Computed properties of LaCoCuSi2 (I-4m2)

The starting structure is that of CePd2Si2 (I4/mmm), with Pd replaced by equal parts of Co and Cu and Ce replaced by La in one ordered arrangement.

How was it computed?
The geometry is from PBEsol (VASP, 500 eV cutoff) under symmetry constraints. Single-point runs followed with r2SCAN (VASP). Values from the machine-learned potential PET-OMat-S follow a separate relaxation.

Computing times, on virtual CPUs of a shared server
Method | k-points | One run
PBEsol (VASP) | 10×10×10 | 2.8 min on 2 CPUs
r2SCAN (VASP) | 10×10×10 | 22 min on 4 CPUs
PET-OMat-S | n/a | under 1 s on 1 CPU
One run is the wall time to compute the 5-atom cell from scratch, at fixed geometry with those k-points, plus any analysis of its bands, orbitals and charges, which differs between methods.

The density of states is a broadened average over interpolated bands, and can be 20% or more from the value at the Fermi level itself. Bulk LaCoCuSi2 was computed with parallel spins. At its relaxed geometry under PBEsol, the lower of two antiparallel starts ends within 15 meV per magnetic atom, so the true order is left open.

Where are the atoms?
data_LaCoCuSi2
_symmetry_space_group_name_H-M 'I-4m2'
_symmetry_Int_Tables_number 119
_cell_length_a 4.076
_cell_length_b 4.076
_cell_length_c 9.71
_cell_angle_alpha 90
_cell_angle_beta 90
_cell_angle_gamma 90
loop_
_atom_site_label
_atom_site_fract_x
_atom_site_fract_y
_atom_site_fract_z
Si1 0 0 0.3698
Co1 0 0.5 0.25
Cu1 0.5 0 0.25
La1 0 0 0

What is known of its stability?
At 0 K, PET-OMat-S finds no imaginary vibration in a supercell of 40 atoms.

What does the calculation predict?
Formation energy (eV/atom): PBEsol gives −0.639, PET-OMat-S gives −0.592
Spin moment per atom (μB): PBEsol gives 0.12, r2SCAN gives 0.30
Volume per atom (Å³): PBEsol gives 16.13, PET-OMat-S gives 16.64
Bulk modulus (GPa): PET-OMat-S gives 111
Density of states at E_F (states/eV per atom): PBEsol gives 0.70, r2SCAN gives 0.48

It has no band gap in PBEsol.